Relaxed structures: CuNiAgIn2

In CuNiAgIn2, a fraction x of the Ag atoms was replaced by Au. Every composition used one cell of 10 atoms with 2 of these sites, and the atoms and the lattice relaxed.

CuNiAgIn2 (Cm), relaxed in PBEsol:
{"group": "Cm", "cell": {"a": 7.512, "b": 4.335, "c": 5.25, "beta": 90.02}, "sites": [["Ag", "2a", 0.0001, 0, 0.3576], ["Cu", "2a", 0.0003, 0, 0.8615], ["In", "2a", 0.1669, 0.5, 0.6119], ["In", "2a", 0.3331, 0, 0.0645], ["Ni", "2a", 0.1663, 0.5, 0.1045]]}

CuNiAgIn2 (Cm), relaxed in r2SCAN:
{"group": "Cm", "cell": {"a": 7.558, "b": 4.363, "c": 5.285, "beta": 90.03}, "sites": [["Ag", "2a", 0.0001, 0, 0.3585], ["Cu", "2a", 0.0003, 0, 0.8623], ["In", "2a", 0.1669, 0.5, 0.6124], ["In", "2a", 0.3331, 0, 0.0627], ["Ni", "2a", 0.1663, 0.5, 0.1041]]}

CuNiAgIn2 (Cm), relaxed in HSE06:
{"group": "Cm", "cell": {"a": 7.597, "b": 4.387, "c": 5.311, "beta": 90.02}, "sites": [["Ag", "2a", 0.0002, 0, 0.6435], ["Cu", "2a", 0.0004, 0, 0.1386], ["In", "2a", 0.1668, 0.5, 0.3877], ["In", "2a", 0.3331, 0, 0.9332], ["Ni", "2a", 0.1662, 0.5, 0.8969]]}

CuNiAgIn2 (Cm), relaxed in HISS+SOC:
{"group": "Cm", "cell": {"a": 7.565, "b": 4.368, "c": 5.294, "beta": 90.04}, "sites": [["Ag", "2a", 0.0001, 0, 0.6439], ["Cu", "2a", 0.0004, 0, 0.1387], ["In", "2a", 0.1668, 0.5, 0.3868], ["In", "2a", 0.3331, 0, 0.9341], ["Ni", "2a", 0.1663, 0.5, 0.8965]]}

Cu2Ni2AgAuIn4 (Cm), relaxed in r2SCAN:
{"group": "Cm", "cell": {"a": 12.981, "b": 4.362, "c": 7.56, "beta": 125.59}, "sites": [["Ag", "2a", 0.1789, 0.5, 0.6797], ["Au", "2a", 0.1805, 0, 0.1795], ["Cu", "2a", 0.4308, 0, 0.4298], ["Cu", "2a", 0.4309, 0.5, 0.9314], ["In", "2a", 0.0327, 0, 0.6995], ["In", "2a", 0.0359, 0.5, 0.2029], ["In", "2a", 0.3049, 0.5, 0.1386], ["In", "2a", 0.305, 0, 0.6374], ["Ni", "2a", 0.05, 0.5, 0.8837], ["Ni", "2a", 0.0504, 0, 0.3842]]}

Cu2Ni2AgAuIn4 (Cm), relaxed in HSE06:
{"group": "Cm", "cell": {"a": 13.049, "b": 4.376, "c": 7.596, "beta": 125.56}, "sites": [["Ag", "2a", 0.1781, 0.5, 0.6795], ["Au", "2a", 0.1788, 0, 0.1772], ["Cu", "2a", 0.4299, 0, 0.4279], ["Cu", "2a", 0.4301, 0.5, 0.9314], ["In", "2a", 0.0347, 0, 0.7019], ["In", "2a", 0.0399, 0.5, 0.2068], ["In", "2a", 0.3044, 0.5, 0.1398], ["In", "2a", 0.3047, 0, 0.6349], ["Ni", "2a", 0.0495, 0.5, 0.8833], ["Ni", "2a", 0.0498, 0, 0.3839]]}

Cu2Ni2AgAuIn4 (Cm), relaxed in HISS+SOC:
{"group": "Cm", "cell": {"a": 12.993, "b": 4.353, "c": 7.554, "beta": 125.48}, "sites": [["Ag", "2a", 0.1781, 0.5, 0.6799], ["Au", "2a", 0.1779, 0, 0.1759], ["Cu", "2a", 0.4295, 0, 0.4269], ["Cu", "2a", 0.4298, 0.5, 0.932], ["In", "2a", 0.0346, 0, 0.702], ["In", "2a", 0.0417, 0.5, 0.2083], ["In", "2a", 0.3043, 0.5, 0.1416], ["In", "2a", 0.3048, 0, 0.6331], ["Ni", "2a", 0.0496, 0.5, 0.8834], ["Ni", "2a", 0.0497, 0, 0.3836]]}

CuNiAuIn2 (Cm), relaxed in PBEsol:
{"group": "Cm", "cell": {"a": 7.522, "b": 4.339, "c": 5.236, "beta": 90.03}, "sites": [["Au", "2a", 0, 0, 0.641], ["Cu", "2a", 0.0004, 0, 0.1399], ["In", "2a", 0.1668, 0.5, 0.3915], ["In", "2a", 0.3332, 0, 0.9263], ["Ni", "2a", 0.1663, 0.5, 0.9012]]}

CuNiAuIn2 (Cm), relaxed in r2SCAN:
{"group": "Cm", "cell": {"a": 7.564, "b": 4.364, "c": 5.267, "beta": 90.03}, "sites": [["Au", "2a", 0.0001, 0, 0.6397], ["Cu", "2a", 0.0004, 0, 0.1389], ["In", "2a", 0.1668, 0.5, 0.3924], ["In", "2a", 0.3332, 0, 0.9255], ["Ni", "2a", 0.1662, 0.5, 0.9035]]}
